Relaxed structures: Sn3Ge3Se4Te2

In Sn3Ge3Se4Te2, a fraction x of the Se atoms was replaced by S. Every composition used one cell of 12 atoms with 4 of these sites, and the atoms and the lattice relaxed.

Sn3Ge3Se4Te2 (Cm), relaxed in PBEsol (GPAW):
{"group": "Cm", "cell": {"a": 18.132, "b": 4.135, "c": 8.376, "beta": 102.18}, "sites": [["Ge", "2a", 0.1603, 0.5, 0.3249], ["Ge", "2a", 0.1649, 0.5, 0.8091], ["Ge", "2a", 0.3242, 0, 0.6681], ["Se", "2a", 0.0086, 0.5, 0.2601], ["Se", "2a", 0.0092, 0.5, 0.7589], ["Se", "2a", 0.1752, 0, 0.6048], ["Se", "2a", 0.3276, 0.5, 0.9123], ["Sn", "2a", 0.0029, 0, 0.496], ["Sn", "2a", 0.3356, 0, 0.1495], ["Sn", "2a", 0.493, 0.5, 0.9834], ["Te", "2a", 0.1673, 0, 0.096], ["Te", "2a", 0.3314, 0.5, 0.4371]]}

Sn3Ge3Se2S2Te2 (Cm), relaxed in PBEsol (GPAW):
{"group": "Cm", "cell": {"a": 17.853, "b": 4.084, "c": 8.253, "beta": 101.99}, "sites": [["Ge", "2a", 0.1668, 0.5, 0.3335], ["Ge", "2a", 0.3273, 0, 0.1881], ["Ge", "2a", 0.3401, 0, 0.6677], ["S", "2a", 0.1823, 0, 0.0983], ["S", "2a", 0.488, 0, 0.7239], ["Se", "2a", 0.0023, 0.5, 0.2346], ["Se", "2a", 0.3246, 0.5, 0.3979], ["Sn", "2a", 0.0092, 0, 0.0049], ["Sn", "2a", 0.1625, 0.5, 0.8679], ["Sn", "2a", 0.4927, 0.5, 0.5054], ["Te", "2a", 0.1691, 0, 0.5728], ["Te", "2a", 0.3351, 0.5, 0.9049]]}

Sn3Ge3SeS3Te2 (Cm), relaxed in PBEsol (GPAW):
{"group": "Cm", "cell": {"a": 17.837, "b": 4.063, "c": 8.214, "beta": 101.65}, "sites": [["Ge", "2a", 0.1555, 0.5, 0.3309], ["Ge", "2a", 0.1609, 0.5, 0.8159], ["Ge", "2a", 0.3245, 0, 0.6738], ["S", "2a", 0.0105, 0.5, 0.2646], ["S", "2a", 0.0135, 0.5, 0.7631], ["S", "2a", 0.3288, 0.5, 0.9111], ["Se", "2a", 0.175, 0, 0.6053], ["Sn", "2a", 0.0028, 0, 0.4902], ["Sn", "2a", 0.3377, 0, 0.1377], ["Sn", "2a", 0.4919, 0.5, 0.9754], ["Te", "2a", 0.1678, 0, 0.0973], ["Te", "2a", 0.331, 0.5, 0.4346]]}

Sn3Ge3S4Te2 (Cm), relaxed in PBEsol (GPAW):
{"group": "Cm", "cell": {"a": 17.694, "b": 4.025, "c": 8.129, "beta": 100.39}, "sites": [["Ge", "2a", 0.1652, 0.5, 0.3256], ["Ge", "2a", 0.1715, 0.5, 0.784], ["Ge", "2a", 0.3321, 0, 0.6843], ["S", "2a", 0.0154, 0.5, 0.3026], ["S", "2a", 0.1718, 0, 0.5797], ["S", "2a", 0.3082, 0.5, 0.8653], ["S", "2a", 0.4775, 0, 0.7845], ["Sn", "2a", 0.0148, 0, 0.5273], ["Sn", "2a", 0.3567, 0, 0.1556], ["Sn", "2a", 0.4917, 0.5, 0.01], ["Te", "2a", 0.1627, 0, 0.0744], ["Te", "2a", 0.3323, 0.5, 0.4067]]}
